Relaxed structures: VSi5C6

In VSi5C6, the spins of the V atoms were started parallel, alternating in sign from one plane of V to the next, or absent. Indices refer to the conventional cell of the ordered crystal (P3m1). The atoms, the lattice and the sizes of the moments relaxed in each state.

VSi5C6 (P3m1), spins ferromagnetic, relaxed in PBEsol (GPAW):
{"group": "P3m1", "cell": {"a": 3.085, "c": 15.357}, "sites": [["C", "1a", 0, 0, 0.3683], ["C", "1a", 0, 0, 0.8759], ["C", "1b", "1/3", "2/3", 0.0407], ["C", "1b", "1/3", "2/3", 0.7119], ["C", "1c", "2/3", "1/3", 0.2047], ["C", "1c", "2/3", "1/3", 0.5478], ["Si", "1a", 0, 0, 0.9998], ["Si", "1b", "1/3", "2/3", 0.1642], ["Si", "1b", "1/3", "2/3", 0.8355], ["Si", "1c", "2/3", "1/3", 0.3287], ["Si", "1c", "2/3", "1/3", 0.6711], ["V", "1a", 0, 0, 0.4977]]}

VSi5C6 (P3m1), spins alternating (0001) planes, relaxed in PBEsol (GPAW):
{"group": "P3m1", "cell": {"a": 3.086, "c": 15.357}, "sites": [["C", "1a", 0, 0, 0.1241], ["C", "1a", 0, 0, 0.6317], ["C", "1b", "1/3", "2/3", 0.2881], ["C", "1b", "1/3", "2/3", 0.9593], ["C", "1c", "2/3", "1/3", 0.4522], ["C", "1c", "2/3", "1/3", 0.7953], ["Si", "1a", 0, 0, 0.0002], ["Si", "1b", "1/3", "2/3", 0.1645], ["Si", "1b", "1/3", "2/3", 0.8358], ["Si", "1c", "2/3", "1/3", 0.3289], ["Si", "1c", "2/3", "1/3", 0.6713], ["V", "1a", 0, 0, 0.5024]]}

VSi5C6 (started in P3m1), spins alternating (10-10) planes, relaxed in PBEsol (GPAW):
{"group": "Cm", "cell": {"a": 5.344, "b": 3.085, "c": 15.35, "beta": 90.01}, "sites": [["C", "2a", 0, 0, 0.1241], ["C", "2a", 0.1665, 0.5, 0.7952], ["C", "2a", 0.167, 0.5, 0.4526], ["C", "2a", 0.3332, 0, 0.9593], ["C", "2a", 0.3334, 0, 0.2882], ["C", "2a", 0.4998, 0.5, 0.6315], ["Si", "2a", 0.1665, 0.5, 0.6712], ["Si", "2a", 0.1668, 0.5, 0.329], ["Si", "2a", 0.3332, 0, 0.8357], ["Si", "2a", 0.3334, 0, 0.1646], ["Si", "2a", 0.4999, 0.5, 0.0002], ["V", "2a", 0.0002, 0, 0.5022]]}

VSi5C6 (P3m1), no spin, relaxed in PBEsol (GPAW):
{"group": "P3m1", "cell": {"a": 3.085, "c": 15.35}, "sites": [["C", "1a", 0, 0, 0.3686], ["C", "1a", 0, 0, 0.8759], ["C", "1b", "1/3", "2/3", 0.0407], ["C", "1b", "1/3", "2/3", 0.7118], ["C", "1c", "2/3", "1/3", 0.2048], ["C", "1c", "2/3", "1/3", 0.5474], ["Si", "1a", 0, 0, 0.9998], ["Si", "1b", "1/3", "2/3", 0.1643], ["Si", "1b", "1/3", "2/3", 0.8354], ["Si", "1c", "2/3", "1/3", 0.3288], ["Si", "1c", "2/3", "1/3", 0.671], ["V", "1a", 0, 0, 0.4978]]}
